Relaxed structures: InGaAlP3

The Ga and In atoms of InGaAlP3 were arranged in different patterns on the sites that they share. All patterns used one cell of 24 atoms with 8 of these sites, and the atoms and the lattice relaxed.

InGaAlP3 (P3m1), P3m1 order with 33% unlike pairs, relaxed in PBE (VASP):
{"group": "P3m1", "cell": {"a": 3.997, "c": 19.629}, "sites": [["Al", "1c", "2/3", "1/3", 0.1667], ["Al", "1c", "2/3", "1/3", 0.6663], ["Ga", "1a", 0, 0, 0.007], ["Ga", "1b", "1/3", "2/3", 0.3268], ["In", "1a", 0, 0, 0.4976], ["In", "1b", "1/3", "2/3", 0.8372], ["P", "1a", 0, 0, 0.129], ["P", "1a", 0, 0, 0.6289], ["P", "1b", "1/3", "2/3", 0.4476], ["P", "1b", "1/3", "2/3", 0.9681], ["P", "1c", "2/3", "1/3", 0.288], ["P", "1c", "2/3", "1/3", 0.7869]]}

InGaAlP3 (P3m1), P3m1 order with 17% unlike pairs, relaxed in PBE (VASP):
{"group": "P3m1", "cell": {"a": 3.997, "c": 39.278}, "sites": [["Al", "1b", "1/3", "2/3", 0.1725], ["Al", "1b", "1/3", "2/3", 0.4226], ["Al", "1b", "1/3", "2/3", 0.6625], ["Al", "1b", "1/3", "2/3", 0.9126], ["Ga", "1a", 0, 0, 0.2523], ["Ga", "1a", 0, 0, 0.5024], ["Ga", "1a", 0, 0, 0.7423], ["Ga", "1c", "2/3", "1/3", 0.5824], ["In", "1a", 0, 0, 0.9969], ["In", "1c", "2/3", "1/3", 0.0871], ["In", "1c", "2/3", "1/3", 0.3372], ["In", "1c", "2/3", "1/3", 0.8272], ["P", "1a", 0, 0, 0.1914], ["P", "1a", 0, 0, 0.4414], ["P", "1a", 0, 0, 0.6814], ["P", "1a", 0, 0, 0.9313], ["P", "1b", "1/3", "2/3", 0.1123], ["P", "1b", "1/3", "2/3", 0.3623], ["P", "1b", "1/3", "2/3", 0.6019], ["P", "1b", "1/3", "2/3", 0.8523], ["P", "1c", "2/3", "1/3", 0.0221], ["P", "1c", "2/3", "1/3", 0.2718], ["P", "1c", "2/3", "1/3", 0.5218], ["P", "1c", "2/3", "1/3", 0.7618]]}

InGaAlP3 (P3m1), P3m1 order with 0% unlike pairs, relaxed in PBE (VASP):
{"group": "P3m1", "cell": {"a": 3.997, "c": 19.633}, "sites": [["Al", "1b", "1/3", "2/3", 0.3235], ["Al", "1b", "1/3", "2/3", 0.8435], ["Ga", "1a", 0, 0, 0.0031], ["Ga", "1c", "2/3", "1/3", 0.1633], ["In", "1a", 0, 0, 0.4923], ["In", "1c", "2/3", "1/3", 0.6727], ["P", "1a", 0, 0, 0.361], ["P", "1a", 0, 0, 0.8812], ["P", "1b", "1/3", "2/3", 0.2022], ["P", "1b", "1/3", "2/3", 0.7229], ["P", "1c", "2/3", "1/3", 0.0419], ["P", "1c", "2/3", "1/3", 0.5426]]}
